Computed properties of VNi2Ge (I4/mmm)

The starting structure is a calculated one from the Alexandria database (agm002359031).

Method
We optimised the atoms and lattice with plane-wave PBEsol in VASP, keeping the symmetry. We then ran r2SCAN (GPAW) and OFR2 (VASP) on the result. For comparison we relaxed it with the machine-learned potential PET-OMat-S.

Computing times, on virtual CPUs of a shared Intel Xeon server
Method | k-points | One run
PBEsol (VASP) | 14×14×14 | not given
r2SCAN (GPAW) | 14×14×14 | 11 min on 8 CPUs
OFR2 (VASP) | 14×14×14 | not given
RPA@PBEsol (VASP) | n/a | not given
PET-OMat-S | n/a | under 1 s on 1 CPU
PBEsol+DMFT (w2dynamics) | 16×16×16 | not given
One run is the wall time to compute the 4-atom cell from scratch, at fixed geometry with those k-points, plus any analysis of its bands, orbitals and charges, which differs between methods. The RPA's time for a cell covers about twenty starts of its program, on the primitive cell and several k-meshes, which count as one run. DMFT's k-points and times are for primitive cells, which can have fewer atoms, and one run covers its bands and all the iterations of its loop.

The Fermi velocity is from interpolated bands, which at times puts it 10 to 20% too low. OFR2 is an orbital-free form of r2SCAN, made for metals, which takes the density's Laplacian in place of the kinetic energy density. The density of states is a broadened average over interpolated bands, and can be 20% or more from the value at the Fermi level itself. Bulk VNi2Ge was computed with parallel spins. At its relaxed geometry under PBEsol, the lower of two antiparallel starts ends within 15 meV per magnetic atom, so the true order is left open.

Structure
data_VNi2Ge
_symmetry_space_group_name_H-M 'I4/mmm'
_symmetry_Int_Tables_number 139
_cell_length_a 3.701
_cell_length_b 3.701
_cell_length_c 6.87
_cell_angle_alpha 90
_cell_angle_beta 90
_cell_angle_gamma 90
loop_
_atom_site_label
_atom_site_fract_x
_atom_site_fract_y
_atom_site_fract_z
V1 0 0 0
Ni1 0 0.5 0.25
Ge1 0 0 0.5

Stability
At 0 K, PET-OMat-S finds no imaginary vibration in a supercell of 32 atoms. The RPA's numerical error is about 5 meV per atom in a crystal with a clear gap and 15 in one without (40 in a magnetic metal), or at times three times that, so it doesn't resolve smaller differences. Its formation energies count from magnetic elements whose own energies can be 0.1 to 0.2 eV per atom off. In RPA@PBEsol (VASP), at the PBEsol geometry and so with some strain energy, this crystal's formation energy from the elements is −0.249 eV/atom.

Properties
Formation energy (eV/atom): PBEsol gives −0.274, PET-OMat-S gives −0.238
Spin moment per atom (μB): PBEsol gives 0.19, r2SCAN gives 0.33, OFR2 gives 0.25
Volume per atom (Å³): PBEsol gives 11.77, PET-OMat-S gives 12.19
Bulk modulus (GPa): PET-OMat-S gives 187
Density of states at E_F (states/eV per atom): PBEsol gives 1.12, r2SCAN gives 1.07, OFR2 gives 1.05
Mean Fermi velocity (10⁵ m/s): PBEsol gives 1.7, r2SCAN gives 1.8, OFR2 gives 1.8

It has no band gap in PBEsol, and the states at the Fermi level are mainly V d and Ni d. Dynamical mean-field theory (PBEsol+DMFT in w2dynamics; U = 8.5 eV and J = 0.93 eV on Ni d; U = 4.9 eV and J = 0.64 eV on V d) describes the paramagnet at 600 K. Such results depend on U and J. The paramagnet is a Fermi liquid. It has a mass enhancement of 1.6 and unscreened d moments of up to 0.7 μB.